Relaxed structures: TaP

In TaP, every P atom was replaced by N or As. Each began in the structure of TaP, and the atoms and the lattice relaxed within its symmetry.

TaN (I41md), relaxed in PBEsol (VASP):
{"group": "I4_1md", "cell": {"a": 2.891, "c": 10.203}, "sites": [["N", "4a", 0, 0, 0.8329], ["Ta", "4a", 0, 0, 0.2511]]}

TaAs (I41md), held on the lattice of TaP, relaxed in PBEsol (VASP):
{"group": "I4_1md", "cell": {"a": 3.311, "c": 11.288}, "sites": [["As", "4a", 0, 0, 0.8331], ["Ta", "4a", 0, 0, 0.2509]]}

TaAs (I41md), held on the lattice of TaP, relaxed in PBE (GPAW):
{"group": "I4_1md", "cell": {"a": 3.339, "c": 11.434}, "sites": [["As", "4a", 0, 0, 0.8333], ["Ta", "4a", 0, 0, 0.2507]]}
